Relaxed structures: PtAs2

In PtAs2, every As atom was replaced by P or Bi. Each began in the structure of PtAs2, and the atoms and the lattice relaxed within its symmetry.

PtBi2 (Pa-3), relaxed in LDA (GPAW):
{"group": "Pa-3", "cell": {"a": 6.656}, "sites": [["Bi", "8c", 0.1297, 0.6297, 0.8703], ["Pt", "4a", 0, 0, 0]]}

PtP2 (Pa-3), held on the lattice of PtAs2, relaxed in PBEsol (VASP):
{"group": "Pa-3", "cell": {"a": 5.983}, "sites": [["P", "8c", 0.1093, 0.6093, 0.8907], ["Pt", "4a", 0, 0, 0]]}

PtP2 (Pa-3), held on the lattice of PtAs2, relaxed in LDA (GPAW):
{"group": "Pa-3", "cell": {"a": 5.944}, "sites": [["P", "8c", 0.1096, 0.6096, 0.8904], ["Pt", "4a", 0, 0, 0]]}
